Computed properties of In2LiGe (F-43m)

This crystal was built from Mg2CuGe (F-43m; itself made from Li2ZnGe by substitution) by replacing Cu by Li, then replacing Mg by In.

VASP relaxed the cell in r2SCAN, with PBE PAW potentials (Li_sv, Ge_d, In_d), a 520 eV cutoff, Gaussian smearing of 0.1 eV. A copy was also relaxed with PBE (Quantum ESPRESSO) and the machine-learned potential PET-OMAD-S.

Computing times, on virtual CPUs of a shared server
Method | k-points | One run
r2SCAN (VASP) | 10×10×10 | not given
r2SCAN (GPAW) | 10×10×10 | 1.8 min on 2 CPUs
PBE (Quantum ESPRESSO) | 10×10×10 | not given
MS2 (GPAW) | 10×10×10 | 95 s on 2 CPUs
PET-OMAD-S | n/a | under 1 s on 1 CPU
One run is the wall time to compute the 4-atom cell from scratch, at fixed geometry with those k-points, plus any analysis of its bands, orbitals and charges, which differs between methods.

A machine-learned potential finds that this structure, once disturbed, distorts and gains at least 63 meV per atom. The density of states is a broadened average over interpolated bands, and can be 20% or more from the value at the Fermi level itself.

Formation energy (eV/atom): r2SCAN gives 0.007, PBE gives −0.010, PET-OMAD-S gives −0.028
Volume per atom (Å³): r2SCAN gives 21.95, PBE gives 22.71, PET-OMAD-S gives 21.40
Density of states at E_F (states/eV per atom): r2SCAN gives 0.48, PBE gives 0.53
Highest phonon at Γ (cm⁻¹): PET-OMAD-S gives 193

It has no band gap in r2SCAN, and the states at the Fermi level are mainly Ge p, In p and In s. With 13×13×13 k-points in place of 10×10×10, r2SCAN gives a density of states at E_F of 0.41 states/eV per atom. Local-orbital optB88-vdW in the program CP2K has no result, as it failed a test of convergence.

At 0 K, local-orbital PBE in the program SIESTA finds it unstable against strain.

data_In2LiGe
_symmetry_space_group_name_H-M 'F-43m'
_symmetry_Int_Tables_number 216
_cell_length_a 7.056
_cell_length_b 7.056
_cell_length_c 7.056
_cell_angle_alpha 90
_cell_angle_beta 90
_cell_angle_gamma 90
loop_
_atom_site_label
_atom_site_fract_x
_atom_site_fract_y
_atom_site_fract_z
In1 0.25 0.25 0.25
In2 0 0 0
Li1 0.25 0.25 0.75
Ge1 0 0 0.5